Magnetic moments of Rb2Co3O4 (C2/c)

The starting structure is that of K2Zn3O4 (C2/c), with Zn replaced by Co, and K replaced by Rb.

VASP relaxed the atoms and the lattice in PBE+U, with PBE PAW potentials (O, Co, Rb_sv), a 520 eV cutoff, Gaussian smearing of 0.05 eV, U = 3.32 eV on Co d and 4×4×4 k-points along the computed cell's own vectors. r2SCAN was run once at that geometry, with no U, from the same starting spins. The spins are collinear and spin–orbit coupling is left out, so no moment has an orbital part. An atom's moment is the part within a sphere round it, so the atoms' moments needn't add up to the cell's. In a test, such moments on V to Ni lay typically 0.2 to 0.4 μB from measured ordered moments. In a test, a search of spin orders like the one below ended with antiparallel spins for three in four known antiferromagnets, and with parallel ones for seven in eight ferromagnets.

Computing times, on virtual CPUs of a shared Intel Xeon server
Method | k-points | Work | Runs | Total CPU time
PBE+U (VASP) | 4×4×4 | 1 cell of 18 atoms, relaxed | 9 | 7.4 h
r2SCAN (VASP) | 4×4×4 | 1 cell of 18 atoms, fixed geometry | 1 | 1.9 h
A total includes any relaxation, mostly from another method's geometry, and further runs for band edges, spin states, other properties or references, whose cells and meshes can differ.

The PBE+U formation energy is against the pure elements, each relaxed by the same method but with no U on Co. It includes the fitted corrections of Wang et al. (2021) that the Materials Project uses: −0.687 eV for each O and −1.638 eV for each Co. In a test on known compounds, such values lay typically 0.05 eV per atom from measured enthalpies, and over 0.18 in one case of ten. It doesn't show whether the crystal is stable against other compounds.

The crystal is monoclinic (C2/c). Its 18-atom cell in JSON:
{"lattice_angstrom": [[7.7205, -3.2899, 0.1074], [7.7205, 3.2899, 0.1074], [-1.246, 0.0, 5.6664]], "species": ["O", "O", "O", "O", "O", "O", "O", "O", "Co", "Co", "Co", "Co", "Co", "Co", "Rb", "Rb", "Rb", "Rb"], "fractional": [[0.7166, 0.4138, 0.0416], [0.5862, 0.2834, 0.4584], [0.2834, 0.5862, 0.9584], [0.4138, 0.7166, 0.5416], [0.3794, 0.1389, 0.7075], [0.8611, 0.6206, 0.7925], [0.6206, 0.8611, 0.2925], [0.1389, 0.3794, 0.2075], [0.514, 0.486, 0.75], [0.486, 0.514, 0.25], [0.1898, 0.4189, 0.908], [0.5811, 0.8102, 0.592], [0.8102, 0.5811, 0.092], [0.4189, 0.1898, 0.408], [0.9813, 0.2517, 0.4991], [0.7483, 0.0187, 0.0009], [0.0187, 0.7483, 0.5009], [0.2517, 0.9813, 0.9991]]}

Spin moments in μB, in the same order of atoms:
PBE+U: 0.04 −0.04 0.04 −0.04 −0.05 0.04 −0.04 0.05 2.62 −2.62 2.60 −2.60 2.60 −2.60 0.00 0.00 0.00 0.00
r2SCAN: 0.06 −0.06 0.06 −0.06 −0.07 0.06 −0.06 0.07 2.54 −2.54 2.50 −2.50 2.50 −2.50 0.00 0.00 0.00 0.00

Net spin moment of the 18-atom cell: PBE+U gives 0.00 μB, r2SCAN gives 0.00 μB
Formation energy: PBE+U gives −1.347 eV/atom
Volume: PBE+U gives 16.04 Å³ per atom

In PBE+U the state given has antiparallel spins that cancel, and a gap at the computed k-points. Its spins started with sizes of 4 μB on Co. The crystal was first relaxed from a start with parallel spins, and two other patterns of signs were then tried at that geometry. The lower lay 240 meV per atom of Co below the first state, so it was relaxed in its turn and is the one given. The first had parallel spins, with a net moment of 18.00 μB for this cell. An order that wasn't tried may lie lower. The relaxation kept the symmetry of the atoms and their starting spins. Any distortions of under 0.02 Å were then averaged out.